Relaxed structures: Ti2WGe2

Films of Ti2WGe2 were cut with (100) or (101) faces. Each has the bulk's composition, and bare surfaces. Indices refer to the conventional cell of the ordered crystal (P4/mbm). The in-plane lattice was held at the bulk's, and all atoms relaxed.

The (100) surface of Ti2WGe2 (P4/mbm), 13.2 Å film, relaxed in r2SCAN:
20
Lattice="6.6357 0 0 0 3.515 0 0 0 25.1769" pbc="T T F"
Ge 0.932 1.757 6.469
Ti 5.178 0 6.647
W 3.305 1.757 7.623
Ge 5.833 1.757 8.425
Ti 1.187 0 8.708
Ti 4.532 0 9.811
Ge 2.47 1.757 10.039
W 0.014 1.757 10.921
Ge 4.212 1.757 11.812
Ti 2.197 0 12.051
Ti 5.515 0 13.126
Ge 0.894 1.757 13.365
W 3.332 1.757 14.256
Ge 5.788 1.757 15.138
Ti 1.214 0 15.366
Ti 4.505 0 16.469
Ge 2.516 1.757 16.752
W 6.623 1.757 17.554
Ti 1.86 0 18.53
Ge 4.25 1.757 18.708

The (100) surface of Ti2WGe2 (P4/mbm), 13.2 Å film, relaxed in PBEsol:
20
Lattice="6.6144 0 0 0 3.4706 0 0 0 25.1769" pbc="T T F"
Ge 0.926 1.735 6.489
Ti 5.153 0 6.667
W 3.301 1.735 7.643
Ge 5.816 1.735 8.443
Ti 1.179 0 8.722
Ti 4.509 0 9.816
Ge 2.46 1.735 10.049
W 0.017 1.735 10.928
Ge 4.204 1.735 11.814
Ti 2.199 0 12.055
Ti 5.506 0 13.122
Ge 0.896 1.735 13.363
W 3.325 1.735 14.249
Ge 5.767 1.735 15.128
Ti 1.202 0 15.361
Ti 4.486 0 16.455
Ge 2.509 1.735 16.734
W 6.608 1.735 17.534
Ti 1.846 0 18.51
Ge 4.233 1.735 18.688

The (101) surface of Ti2WGe2 (P4/mbm), 12.3 Å film, relaxed in r2SCAN:
40
Lattice="6.6357 0 0 0 7.5091 0 0 0 24.8043" pbc="T T F"
Ge 1.013 1.325 6.442
Ti 4.691 5.069 6.741
Ge 5.819 2.848 7.158
W 3.356 1.969 7.359
Ti 2.258 6.984 7.639
Ge 2.285 4.306 7.658
Ti 5.466 0.284 8.003
W 6.571 4.989 8.625
Ti 1.162 2.346 9.021
Ge 4.111 5.803 9.029
Ti 4.441 3.209 9.495
Ge 0.837 7.217 9.665
W 3.297 0.515 10.085
Ge 5.766 1.289 10.471
Ti 2.118 5.239 10.614
Ti 5.486 6.217 11.131
Ge 2.417 2.684 11.195
W 6.609 3.456 11.636
Ge 4.17 4.228 12.023
Ti 1.119 0.714 12.175
Ti 4.436 1.633 12.629
Ge 0.852 5.628 12.782
W 3.291 6.4 13.168
Ge 5.735 7.173 13.609
Ti 2.169 3.64 13.673
Ti 5.436 4.617 14.19
Ge 2.448 1.058 14.334
W 6.614 1.833 14.719
Ge 4.155 2.639 15.139
Ti 1.123 6.648 15.309
Ti 4.48 0.002 15.784
Ge 0.793 4.054 15.775
W 3.253 4.867 16.179
Ti 2.148 2.064 16.802
Ge 5.603 5.551 17.147
Ti 5.576 2.873 17.166
W 0.038 0.379 17.445
Ge 2.502 7.009 17.646
Ti 1.373 4.788 18.064
Ge 4.331 1.023 18.362

The (101) surface of Ti2WGe2 (P4/mbm), 12.3 Å film, relaxed in PBEsol:
40
Lattice="6.6144 0 0 0 7.4696 0 0 0 24.8043" pbc="T T F"
Ge 1.012 1.275 6.509
Ti 4.67 5.02 6.791
Ge 5.794 2.801 7.224
W 3.352 1.888 7.438
Ge 2.28 4.228 7.689
Ti 2.243 6.882 7.676
Ti 5.459 0.238 8.054
W 6.558 4.935 8.663
Ti 1.153 2.303 9.065
Ge 4.097 5.741 9.068
Ti 4.421 3.172 9.537
Ge 0.842 7.155 9.695
W 3.287 0.492 10.114
Ge 5.746 1.265 10.494
Ti 2.103 5.179 10.624
Ti 5.471 6.177 11.145
Ge 2.408 2.653 11.213
W 6.586 3.429 11.644
Ge 4.157 4.209 12.027
Ti 1.119 0.698 12.171
Ti 4.426 1.637 12.633
Ge 0.85 5.595 12.777
W 3.279 6.376 13.161
Ge 5.716 7.151 13.592
Ti 2.163 3.628 13.659
Ti 5.41 4.626 14.18
Ge 2.439 1.07 14.31
W 6.595 1.844 14.691
Ge 4.149 2.65 15.109
Ti 1.114 6.633 15.267
Ti 4.46 0.033 15.739
Ge 0.789 4.063 15.736
W 3.251 4.87 16.141
Ti 2.152 2.098 16.75
Ti 5.55 2.923 17.128
Ge 5.587 5.577 17.115
W 0.044 0.447 17.366
Ge 2.487 7.004 17.581
Ti 1.362 4.785 18.014
Ge 4.319 1.06 18.295
